Zr12MnCoTe4 (P-62m)

The starting structure is that of Zr6FeTe2 (P-62m), with Fe replaced by equal parts of Mn and Co in one ordered arrangement.

Quantum ESPRESSO relaxed the cell in LDA, with GBRV 1.5 ultrasoft LDA pseudopotentials, cutoffs of 40 Ry for the orbitals and 320 Ry for the density, and Gaussian smearing of 0.1 eV. A copy was also relaxed with the machine-learned potential SevenNet-0.

Computing times, on virtual CPUs of a shared server
Method | k-points | One run
LDA (Quantum ESPRESSO) | 5×5×5 | 4.5 min on 8 CPUs
SevenNet-0 | n/a | under 1 s on 1 CPU
One run is the wall time to compute the 18-atom cell from scratch, at fixed geometry with those k-points, plus any analysis of its bands, orbitals and charges, which differs between methods.

The density of states is a broadened average over interpolated bands, and can be 20% or more from the value at the Fermi level itself. The properties listed below are for a state with no moment on Co or Mn. The formation energy's elemental references include antiferromagnetic fcc Mn. The k-mesh alone can make changes of about 3% in the density of states, so its trend here is hardly resolved.

data_Zr12MnCoTe4
_symmetry_space_group_name_H-M 'P-62m'
_symmetry_Int_Tables_number 189
_cell_length_a 7.68
_cell_length_b 7.68
_cell_length_c 7.072
_cell_angle_alpha 90
_cell_angle_beta 90
_cell_angle_gamma 120
loop_
_atom_site_label
_atom_site_fract_x
_atom_site_fract_y
_atom_site_fract_z
Mn1 0 0 0.5
Co1 0 0 0
Zr1 0 0.2398 0.2508
Zr2 0 0.5941 0
Zr3 0 0.5985 0.5
Te1 0.3333 0.6667 0.2499

At 0 K, SevenNet-0 finds no imaginary vibration at the zone centre.

Method | Formation energy (eV/atom) | Volume per atom (Å³) | Bulk modulus (GPa) | Density of states within 0.4 eV of E_F (states/eV per atom)
LDA | −0.614 | 20.07 | n/a | 0.82
SevenNet-0 | −0.549 | 21.51 | 99 | n/a

It has no band gap in LDA, and the states at the Fermi level are mainly Zr d.